Relaxed structures: La3Ag2Al7

In La3Ag2Al7, one Ag atom in 8 was replaced by Cu or Pb. All runs used one cell of 48 atoms, in which the atoms and the lattice relaxed.

La3Ag2Al7 (R-3m), relaxed in r2SCAN+rVV10:
{"group": "R-3m", "cell": {"a": 5.681, "c": 26.984}, "sites": [["Ag", "6c", 0, 0, 0.3361], ["Al", "3b", 0, 0, 0.5], ["Al", "18h", 0.0073, 0.5036, 0.9189], ["La", "3a", 0, 0, 0], ["La", "6c", 0, 0, 0.1426]]}

La3Ag2Al7 (R-3m), relaxed in HSE06:
{"group": "R-3m", "cell": {"a": 5.718, "c": 27.024}, "sites": [["Ag", "6c", 0, 0, 0.3366], ["Al", "3b", 0, 0, 0.5], ["Al", "18h", 0.0086, 0.5043, 0.9184], ["La", "3a", 0, 0, 0], ["La", "6c", 0, 0, 0.142]]}

La3Ag2Al7 (R-3m), relaxed in HSEsol:
{"group": "R-3m", "cell": {"a": 5.673, "c": 26.82}, "sites": [["Ag", "6c", 0, 0, 0.3365], ["Al", "3b", 0, 0, 0.5], ["Al", "18h", 0.0083, 0.5041, 0.9188], ["La", "3a", 0, 0, 0], ["La", "6c", 0, 0, 0.1423]]}

Cu substituting for Ag in La3Ag2Al7 (R-3m), 1 in 8, relaxed in r2SCAN:
{"group": "R3m", "cell": {"a": 11.386, "c": 26.948}, "sites": [["Ag", "3a", 0, 0, 0.1639], ["Ag", "9b", 0.0009, 0.5005, 0.8362], ["Ag", "9b", 0.0023, 0.5011, 0.1639], ["Al", "3a", 0, 0, 0.9993], ["Al", "9b", 0.0814, 0.1629, 0.2479], ["Al", "9b", 0.085, 0.17, 0.0854], ["Al", "9b", 0.1607, 0.0804, 0.7547], ["Al", "9b", 0.1667, 0.3335, 0.3337], ["Al", "9b", 0.1669, 0.0834, 0.9117], ["Al", "18c", 0.004, 0.2518, 0.5812], ["Al", "18c", 0.085, 0.4144, 0.0855], ["Cu", "3a", 0, 0, 0.8362], ["La", "3a", 0, 0, 0.3574], ["La", "3a", 0, 0, 0.5], ["La", "3a", 0, 0, 0.6432], ["La", "9b", 0.0009, 0.5005, 0.3575], ["La", "9b", 0.0017, 0.5009, 0.6423], ["La", "9b", 0.0041, 0.502, 0.5]]}

Cu substituting for Ag in La3Ag2Al7 (R-3m), 1 in 8, relaxed in PBEsol:
{"group": "R3m", "cell": {"a": 11.305, "c": 26.681}, "sites": [["Ag", "3a", 0, 0, 0.6639], ["Ag", "9b", 0.0008, 0.5004, 0.3362], ["Ag", "9b", 0.0026, 0.5013, 0.6639], ["Al", "3a", 0, 0, 0.4993], ["Al", "9b", 0.0814, 0.1628, 0.748], ["Al", "9b", 0.0851, 0.1701, 0.5854], ["Al", "9b", 0.1608, 0.0804, 0.2546], ["Al", "9b", 0.1668, 0.3336, 0.8337], ["Al", "9b", 0.1671, 0.0836, 0.4117], ["Al", "18c", 0.0041, 0.252, 0.0812], ["Al", "18c", 0.0851, 0.4144, 0.5855], ["Cu", "3a", 0, 0, 0.336], ["La", "3a", 0, 0, 0], ["La", "3a", 0, 0, 0.1432], ["La", "3a", 0, 0, 0.8573], ["La", "9b", 0.001, 0.5005, 0.8574], ["La", "9b", 0.0017, 0.5009, 0.1424], ["La", "9b", 0.004, 0.502, 0]]}

Cu substituting for Ag in La3Ag2Al7 (R-3m), 1 in 8, relaxed in r2SCAN+rVV10:
{"group": "R3m", "cell": {"a": 11.347, "c": 26.883}, "sites": [["Ag", "3a", 0, 0, 0.664], ["Ag", "9b", 0.0008, 0.5004, 0.3362], ["Ag", "9b", 0.0024, 0.5012, 0.6639], ["Al", "3a", 0, 0, 0.4993], ["Al", "9b", 0.0815, 0.163, 0.7479], ["Al", "9b", 0.085, 0.1699, 0.5855], ["Al", "9b", 0.1608, 0.0804, 0.2548], ["Al", "9b", 0.1667, 0.3335, 0.8337], ["Al", "9b", 0.1669, 0.0834, 0.4117], ["Al", "18c", 0.0039, 0.2518, 0.0811], ["Al", "18c", 0.085, 0.4145, 0.5855], ["Cu", "3a", 0, 0, 0.3361], ["La", "3a", 0, 0, 0.1433], ["La", "3a", 0, 0, 0.8573], ["La", "3a", 0, 0, 0], ["La", "9b", 0.0009, 0.5005, 0.8574], ["La", "9b", 0.0017, 0.5008, 0.1424], ["La", "9b", 0.0039, 0.5019, 0]]}

Cu substituting for Ag in La3Ag2Al7 (R-3m), 1 in 8, relaxed in HSE06:
{"group": "R3m", "cell": {"a": 11.42, "c": 26.937}, "sites": [["Ag", "3a", 0, 0, 0.1636], ["Ag", "9b", 0.0009, 0.5004, 0.8366], ["Ag", "9b", 0.0017, 0.5008, 0.1635], ["Al", "3a", 0, 0, 0.9995], ["Al", "9b", 0.0812, 0.1624, 0.2484], ["Al", "9b", 0.0853, 0.1706, 0.085], ["Al", "9b", 0.1606, 0.0803, 0.7539], ["Al", "9b", 0.1668, 0.3336, 0.3337], ["Al", "9b", 0.1676, 0.0838, 0.9124], ["Al", "18c", 0.0045, 0.2521, 0.5816], ["Al", "18c", 0.0854, 0.4143, 0.0851], ["Cu", "3a", 0, 0, 0.8364], ["La", "3a", 0, 0, 0.3579], ["La", "3a", 0, 0, 0.5], ["La", "3a", 0, 0, 0.6424], ["La", "9b", 0.0007, 0.5004, 0.3581], ["La", "9b", 0.0017, 0.5008, 0.6418], ["La", "9b", 0.0039, 0.5019, 0.5]]}

Pb substituting for Ag in La3Ag2Al7 (R-3m), 1 in 8, relaxed in r2SCAN:
{"group": "R3m", "cell": {"a": 11.454, "c": 27.149}, "sites": [["Ag", "3a", 0, 0, 0.1636], ["Ag", "9b", 0.0003, 0.5002, 0.8363], ["Ag", "9b", 0.0072, 0.5036, 0.1638], ["Al", "3a", 0, 0, 0.0014], ["Al", "9b", 0.0023, 0.5011, 0.9988], ["Al", "9b", 0.0811, 0.1623, 0.2477], ["Al", "9b", 0.0854, 0.1707, 0.0857], ["Al", "9b", 0.1696, 0.0848, 0.7478], ["Al", "9b", 0.1775, 0.0888, 0.9188], ["Al", "18c", 0.0028, 0.2509, 0.5811], ["Al", "18c", 0.0856, 0.4145, 0.0855], ["La", "3a", 0, 0, 0.358], ["La", "3a", 0, 0, 0.4998], ["La", "3a", 0, 0, 0.6416], ["La", "9b", 0.0007, 0.5003, 0.3585], ["La", "9b", 0.167, 0.334, 0.9758], ["La", "9b", 0.1681, 0.3361, 0.8333], ["Pb", "3a", 0, 0, 0.8363]]}

Pb substituting for Ag in La3Ag2Al7 (R-3m), 1 in 8, relaxed in PBEsol:
{"group": "R3m", "cell": {"a": 11.372, "c": 26.88}, "sites": [["Ag", "3a", 0, 0, 0.1636], ["Ag", "9b", 0.0002, 0.5001, 0.8362], ["Ag", "9b", 0.006, 0.503, 0.1638], ["Al", "3a", 0, 0, 0.0016], ["Al", "9b", 0.0026, 0.5013, 0.9988], ["Al", "9b", 0.0811, 0.1621, 0.2476], ["Al", "9b", 0.0855, 0.1709, 0.0857], ["Al", "9b", 0.169, 0.0845, 0.7477], ["Al", "9b", 0.1777, 0.0888, 0.9192], ["Al", "18c", 0.0029, 0.2507, 0.5811], ["Al", "18c", 0.0858, 0.4146, 0.0854], ["La", "3a", 0, 0, 0.3579], ["La", "3a", 0, 0, 0.4998], ["La", "3a", 0, 0, 0.6417], ["La", "9b", 0.0007, 0.5003, 0.3585], ["La", "9b", 0.167, 0.3341, 0.9758], ["La", "9b", 0.1681, 0.3363, 0.8333], ["Pb", "3a", 0, 0, 0.8363]]}

Pb substituting for Ag in La3Ag2Al7 (R-3m), 1 in 8, relaxed in r2SCAN+rVV10:
{"group": "R3m", "cell": {"a": 11.414, "c": 27.082}, "sites": [["Ag", "3a", 0, 0, 0.6637], ["Ag", "9b", 0.0003, 0.5002, 0.3362], ["Ag", "9b", 0.0069, 0.5035, 0.6638], ["Al", "3a", 0, 0, 0.5014], ["Al", "9b", 0.0023, 0.5011, 0.4989], ["Al", "9b", 0.0811, 0.1623, 0.7476], ["Al", "9b", 0.0854, 0.1707, 0.5857], ["Al", "9b", 0.1695, 0.0848, 0.248], ["Al", "9b", 0.1773, 0.0887, 0.4187], ["Al", "18c", 0.0028, 0.2509, 0.0811], ["Al", "18c", 0.0855, 0.4144, 0.5855], ["La", "3a", 0, 0, 0.1417], ["La", "3a", 0, 0, 0.8579], ["La", "3a", 0, 0, 0.9998], ["La", "9b", 0.0007, 0.5003, 0.8583], ["La", "9b", 0.167, 0.3339, 0.4759], ["La", "9b", 0.168, 0.336, 0.3333], ["Pb", "3a", 0, 0, 0.3362]]}

Pb substituting for Ag in La3Ag2Al7 (R-3m), 1 in 8, relaxed in HSE06:
{"group": "R3m", "cell": {"a": 11.475, "c": 27.154}, "sites": [["Ag", "3a", 0, 0, 0.1633], ["Ag", "9b", 0.0004, 0.5002, 0.8366], ["Ag", "9b", 0.0068, 0.5034, 0.1634], ["Al", "3a", 0, 0, 0.0015], ["Al", "9b", 0.0025, 0.5013, 0.9988], ["Al", "9b", 0.0809, 0.1618, 0.2481], ["Al", "9b", 0.0856, 0.1712, 0.0852], ["Al", "9b", 0.1683, 0.0842, 0.7473], ["Al", "9b", 0.1777, 0.0888, 0.9194], ["Al", "18c", 0.0033, 0.251, 0.5815], ["Al", "18c", 0.0856, 0.4142, 0.085], ["La", "3a", 0, 0, 0.3585], ["La", "3a", 0, 0, 0.4998], ["La", "3a", 0, 0, 0.6413], ["La", "9b", 0.0005, 0.5003, 0.3589], ["La", "9b", 0.167, 0.334, 0.9754], ["La", "9b", 0.1679, 0.3359, 0.8334], ["Pb", "3a", 0, 0, 0.8368]]}

Pb substituting for Ag in La3Ag2Al7 (R-3m), 1 in 8, relaxed in HSEsol:
{"group": "R3m", "cell": {"a": 11.388, "c": 26.933}, "sites": [["Ag", "3a", 0, 0, 0.6634], ["Ag", "9b", 0.0004, 0.5002, 0.3365], ["Ag", "9b", 0.0065, 0.5033, 0.6635], ["Al", "3a", 0, 0, 0.5015], ["Al", "9b", 0.0026, 0.5013, 0.4988], ["Al", "9b", 0.0809, 0.1619, 0.7478], ["Al", "9b", 0.0855, 0.1711, 0.5855], ["Al", "9b", 0.1685, 0.0842, 0.2477], ["Al", "9b", 0.1777, 0.0888, 0.4191], ["Al", "18c", 0.0032, 0.2509, 0.0812], ["Al", "18c", 0.0856, 0.4142, 0.5854], ["La", "3a", 0, 0, 0.1415], ["La", "3a", 0, 0, 0.8583], ["La", "3a", 0, 0, 0.9998], ["La", "9b", 0.0007, 0.5003, 0.8586], ["La", "9b", 0.167, 0.334, 0.4756], ["La", "9b", 0.1679, 0.3359, 0.3334], ["Pb", "3a", 0, 0, 0.3367]]}
